Relaxed structures: TiN

Hydrostatic pressure was applied to TiN. The atoms and the lattice relaxed at each pressure.

TiN (Fm-3m), relaxed in PW91 (VASP):
{"group": "Fm-3m", "cell": {"a": 4.25}, "sites": [["N", "4b", 0, 0, 0.5], ["Ti", "4a", 0, 0, 0]]}

TiN (Fm-3m), at 1.5 GPa, relaxed in PW91 (VASP):
{"group": "Fm-3m", "cell": {"a": 4.242}, "sites": [["N", "4b", 0, 0, 0.5], ["Ti", "4a", 0, 0, 0]]}

TiN (Fm-3m), at 1.5 GPa, relaxed in PBE (CP2K):
{"group": "Fm-3m", "cell": {"a": 4.244}, "sites": [["N", "4b", 0, 0, 0.5], ["Ti", "4a", 0, 0, 0]]}

TiN (Fm-3m), at 3 GPa, relaxed in PW91 (VASP):
{"group": "Fm-3m", "cell": {"a": 4.235}, "sites": [["N", "4b", 0, 0, 0.5], ["Ti", "4a", 0, 0, 0]]}

TiN (Fm-3m), at 4.5 GPa, relaxed in PW91 (VASP):
{"group": "Fm-3m", "cell": {"a": 4.227}, "sites": [["N", "4b", 0, 0, 0.5], ["Ti", "4a", 0, 0, 0]]}

TiN (Fm-3m), at 4.5 GPa, relaxed in PBE (CP2K):
{"group": "Fm-3m", "cell": {"a": 4.23}, "sites": [["N", "4b", 0, 0, 0.5], ["Ti", "4a", 0, 0, 0]]}

TiN (Fm-3m), at 6 GPa, relaxed in PW91 (VASP):
{"group": "Fm-3m", "cell": {"a": 4.22}, "sites": [["N", "4b", 0, 0, 0.5], ["Ti", "4a", 0, 0, 0]]}

TiN (Fm-3m), at 6 GPa, relaxed in r2SCAN (our DFT code):
{"group": "Fm-3m", "cell": {"a": 4.205}, "sites": [["N", "4b", 0, 0, 0.5], ["Ti", "4a", 0, 0, 0]]}
